Pt4SSe3Te4 (P3m1)

The starting structure is that of PtSe2 (P-3m1), with 1/2 of the Se replaced by Te and 1/8 of the Se replaced by S in one ordered arrangement.

How was it computed?
PBE+D3(BJ): plane-wave DFT (VASP), gave the structure

Computing times, on virtual CPUs of a shared server
Method | k-points | One run
PBE+D3(BJ) (VASP) | 9×9×2 | 5.4 min on 1 CPU
One run is the wall time to compute the 12-atom cell from scratch, at fixed geometry with those k-points, plus any analysis of its bands, orbitals and charges, which differs between methods.

The density of states is a broadened average over interpolated bands, and can be 20% or more from the value at the Fermi level itself. The formation energy's elemental references include the S8 molecule. The k-mesh alone can make changes of about 3% in the density of states, so its trend here is hardly resolved.

Where are the atoms?
The crystal is trigonal, P3m1 (No. 156), with a = 3.898 Å, c = 19.476 Å. Its sites are S 1c (2/3, 1/3, 0.8131); Se 1c (2/3, 1/3, 0.0604), 1c (2/3, 1/3, 0.3140), 1b (1/3, 2/3, 0.6953); Te 1b (1/3, 2/3, 0.1774), 1b (1/3, 2/3, 0.4310), 1c (2/3, 1/3, 0.5784), 1b (1/3, 2/3, 0.9237); Pt 1a (0, 0, 0.9958), 1a (0, 0, 0.2493), 1a (0, 0, 0.5046), 1a (0, 0, 0.7571).

What does the calculation predict?
Property | PBE+D3(BJ)
Formation energy (eV/atom) | −0.375
Volume per atom (Å³) | 21.36
Density of states within 0.4 eV of E_F (states/eV per atom) | 0.35

It has no band gap in PBE+D3(BJ), and the states at the Fermi level are mainly Pt d and Te p.